Relaxed structures: BaNbO3

In BaNbO3, every Ba atom was replaced by Ca or Pb. Each began in the structure of BaNbO3, and the atoms and the lattice relaxed within its symmetry.

PbNbO3 (Pm-3m), held on the lattice of BaNbO3, relaxed in PBE:
{"group": "Pm-3m", "cell": {"a": 4.121}, "sites": [["Nb", "1a", 0, 0, 0], ["O", "3d", 0, 0, 0.5], ["Pb", "1b", 0.5, 0.5, 0.5]]}
